Relaxed structures: ScSr2TaO6

A uniaxial stress strained ScSr2TaO6 along [100]. Positive strain is tensile. Indices refer to the conventional cell of the ordered crystal (Pmm2). On the tetragonal axes of the simpler crystal in which Sc and Ta aren't told apart, [100] is of the type <100>. The atoms and the rest of the lattice relaxed, so that the only stress is the imposed one.

ScSr2TaO6 (Pmm2), +0.5% uniaxial strain along [100], relaxed in PBE (GPAW) (doubtful):
{"group": "Pmm2", "cell": {"a": 4.087, "b": 8.218, "c": 4.071}, "sites": [["O", "1a", 0, 0, 0.4674], ["O", "1b", 0, 0.5, 0.4614], ["O", "1c", 0.5, 0, 0.9669], ["O", "1d", 0.5, 0.5, 0.9618], ["O", "2h", 0.5, 0.2379, 0.4711], ["Sc", "1d", 0.5, 0.5, 0.4603], ["Sr", "2g", 0, 0.2802, 0.953], ["Ta", "1c", 0.5, 0, 0.4538]]}

ScSr2TaO6 (Pmm2), +1% uniaxial strain along [100], relaxed in PBE (GPAW) (doubtful):
{"group": "Pmm2", "cell": {"a": 4.108, "b": 8.21, "c": 4.066}, "sites": [["O", "1a", 0, 0, 0.4658], ["O", "1b", 0, 0.5, 0.4615], ["O", "1c", 0.5, 0, 0.9661], ["O", "1d", 0.5, 0.5, 0.962], ["O", "2h", 0.5, 0.238, 0.4704], ["Sc", "1d", 0.5, 0.5, 0.4607], ["Sr", "2g", 0, 0.2801, 0.954], ["Ta", "1c", 0.5, 0, 0.4546]]}

ScSr2TaO6 (Pmm2), +1.5% uniaxial strain along [100], relaxed in PBE (GPAW) (doubtful):
{"group": "Pmm2", "cell": {"a": 4.128, "b": 8.204, "c": 4.06}, "sites": [["O", "1a", 0, 0, 0.4647], ["O", "1b", 0, 0.5, 0.4616], ["O", "1c", 0.5, 0, 0.9653], ["O", "1d", 0.5, 0.5, 0.9621], ["O", "2h", 0.5, 0.2381, 0.4692], ["Sc", "1d", 0.5, 0.5, 0.461], ["Sr", "2g", 0, 0.2801, 0.9554], ["Ta", "1c", 0.5, 0, 0.4556]]}

ScSr2TaO6 (Pmm2), +1.5% uniaxial strain along [100], other dimensions held, relaxed in PBE (GPAW) (doubtful):
{"group": "Pmm2", "cell": {"a": 4.128, "b": 8.226, "c": 4.076}, "sites": [["O", "1a", 0, 0, 0.467], ["O", "1b", 0, 0.5, 0.4615], ["O", "1c", 0.5, 0, 0.9678], ["O", "1d", 0.5, 0.5, 0.962], ["O", "2h", 0.5, 0.2377, 0.4733], ["Sc", "1d", 0.5, 0.5, 0.4602], ["Sr", "2g", 0, 0.2802, 0.951], ["Ta", "1c", 0.5, 0, 0.4525]]}
